Relaxed structures: ZrWAlC

The Zr and W atoms of ZrWAlC were arranged in different patterns on the sites that they share. All patterns used one cell of 16 atoms with 8 of these sites, and the atoms and the lattice relaxed.

ZrWAlC (P3m1), P3m1 order with 33% unlike pairs, relaxed in PBEsol (VASP):
{"group": "P3m1", "cell": {"a": 3.123, "c": 27.893}, "sites": [["Al", "1b", "1/3", "2/3", 0.2526], ["Al", "1b", "1/3", "2/3", 0.7517], ["Al", "1c", "2/3", "1/3", 0.0025], ["Al", "1c", "2/3", "1/3", 0.5018], ["C", "1a", 0, 0, 0.1361], ["C", "1a", 0, 0, 0.3686], ["C", "1a", 0, 0, 0.6184], ["C", "1a", 0, 0, 0.8688], ["W", "1b", "1/3", "2/3", 0.5781], ["W", "1c", "2/3", "1/3", 0.1766], ["W", "1c", "2/3", "1/3", 0.3283], ["W", "1c", "2/3", "1/3", 0.8283], ["Zr", "1b", "1/3", "2/3", 0.0883], ["Zr", "1b", "1/3", "2/3", 0.4167], ["Zr", "1b", "1/3", "2/3", 0.9166], ["Zr", "1c", "2/3", "1/3", 0.6667]]}

ZrWAlC (P-3m1), P3m1 order with 17% unlike pairs, relaxed in PBEsol (VASP):
{"group": "P-3m1", "cell": {"a": 3.132, "c": 27.842}, "sites": [["Al", "2d", "1/3", "2/3", 0.1336], ["Al", "2d", "1/3", "2/3", 0.6164], ["C", "1a", 0, 0, 0], ["C", "1b", 0, 0, 0.5], ["C", "2c", 0, 0, 0.2504], ["W", "2d", "1/3", "2/3", 0.4593], ["W", "2d", "1/3", "2/3", 0.7899], ["Zr", "2d", "1/3", "2/3", 0.2987], ["Zr", "2d", "1/3", "2/3", 0.9528]]}

ZrWAlC (P-3m1), P3m1 order with 0% unlike pairs, relaxed in r2SCAN (VASP):
{"group": "P-3m1", "cell": {"a": 3.18, "c": 13.838}, "sites": [["Al", "2d", "1/3", "2/3", 0.268], ["C", "1a", 0, 0, 0], ["C", "1b", 0, 0, 0.5], ["W", "2d", "1/3", "2/3", 0.5808], ["Zr", "2d", "1/3", "2/3", 0.9053]]}

ZrWAlC (P-3m1), P3m1 order with 0% unlike pairs, relaxed in PBEsol (VASP):
{"group": "P-3m1", "cell": {"a": 3.156, "c": 13.832}, "sites": [["Al", "2d", "1/3", "2/3", 0.7328], ["C", "1a", 0, 0, 0], ["C", "1b", 0, 0, 0.5], ["W", "2d", "1/3", "2/3", 0.4193], ["Zr", "2d", "1/3", "2/3", 0.0943]]}
